Relaxed structures: Cs2RbMnO4

In Cs2RbMnO4, the Mn atoms lie in (010) planes, which were taken in a repeating sequence of three. The spins within a plane were started parallel, and those of the three planes either along one axis (parallel or up-up-down), or as a flat spiral that turns by 120° from each plane to the next. The other atoms began with no moment. Indices refer to the conventional cell of the ordered crystal (Imm2). All orders share one cell of 24 atoms and one k-mesh, with the lattice and the atoms held as they relaxed with parallel spins. The moments' sizes were free. In “120° spiral” their directions were free too, and the other orders were computed with collinear spins.

Cs2RbMnO4 (Imm2), spins parallel, relaxed in PBEsol (VASP):
{"group": "Imm2", "cell": {"a": 6.273, "b": 8.508, "c": 6.646}, "sites": [["Cs", "4d", 0, 0.241, 0.0063], ["Mn", "2b", 0, 0.5, 0.56], ["O", "4c", 0.2181, 0.5, 0.7114], ["O", "4d", 0, 0.3338, 0.4191], ["Rb", "2a", 0, 0, 0.4975]]}

Cs2RbMnO4 (Imm2), spins parallel, relaxed in LDA+U (VASP):
{"group": "Imm2", "cell": {"a": 6.133, "b": 8.35, "c": 6.499}, "sites": [["Cs", "4d", 0, 0.2413, 0.0023], ["Mn", "2b", 0, 0.5, 0.5591], ["O", "4c", 0.2226, 0.5, 0.7138], ["O", "4d", 0, 0.3301, 0.416], ["Rb", "2a", 0, 0, 0.5077]]}

Cs2RbMnO4 (Imm2), spins parallel, relaxed in r2SCAN (VASP):
{"group": "Imm2", "cell": {"a": 6.349, "b": 8.567, "c": 6.704}, "sites": [["Cs", "4d", 0, 0.2414, 0.0054], ["Mn", "2b", 0, 0.5, 0.5606], ["O", "4c", 0.216, 0.5, 0.7106], ["O", "4d", 0, 0.3348, 0.4207], ["Rb", "2a", 0, 0, 0.4969]]}

Cs2RbMnO4 (Imm2), spins parallel, relaxed in PBEsol+U (SIESTA):
{"group": "Imm2", "cell": {"a": 6.228, "b": 8.519, "c": 6.602}, "sites": [["Cs", "4d", 0, 0.241, 0.0038], ["Mn", "2b", 0, 0.5, 0.5593], ["O", "4c", 0.2214, 0.5, 0.7125], ["O", "4d", 0, 0.3323, 0.4173], ["Rb", "2a", 0, 0, 0.5045]]}

Cs2RbMnO4 (Imm2), spins up-up-down, relaxed in PBEsol (VASP):
{"group": "Imm2", "cell": {"a": 6.273, "b": 8.508, "c": 6.646}, "sites": [["Cs", "4d", 0, 0.241, 0.0063], ["Mn", "2b", 0, 0.5, 0.56], ["O", "4c", 0.2181, 0.5, 0.7114], ["O", "4d", 0, 0.3338, 0.4191], ["Rb", "2a", 0, 0, 0.4975]]}

Cs2RbMnO4 (Imm2), spins up-up-down, relaxed in LDA+U (VASP):
{"group": "Imm2", "cell": {"a": 6.133, "b": 8.35, "c": 6.499}, "sites": [["Cs", "4d", 0, 0.2413, 0.0023], ["Mn", "2b", 0, 0.5, 0.5591], ["O", "4c", 0.2226, 0.5, 0.7138], ["O", "4d", 0, 0.3301, 0.416], ["Rb", "2a", 0, 0, 0.5077]]}

Cs2RbMnO4 (Imm2), spins up-up-down, relaxed in r2SCAN (VASP):
{"group": "Imm2", "cell": {"a": 6.349, "b": 8.567, "c": 6.704}, "sites": [["Cs", "4d", 0, 0.2414, 0.0054], ["Mn", "2b", 0, 0.5, 0.5606], ["O", "4c", 0.216, 0.5, 0.7106], ["O", "4d", 0, 0.3348, 0.4207], ["Rb", "2a", 0, 0, 0.4969]]}

Cs2RbMnO4 (Imm2), spins up-up-down, relaxed in PBEsol+U (SIESTA):
{"group": "Imm2", "cell": {"a": 6.228, "b": 8.519, "c": 6.602}, "sites": [["Cs", "4d", 0, 0.241, 0.0038], ["Mn", "2b", 0, 0.5, 0.5593], ["O", "4c", 0.2214, 0.5, 0.7125], ["O", "4d", 0, 0.3323, 0.4173], ["Rb", "2a", 0, 0, 0.5045]]}
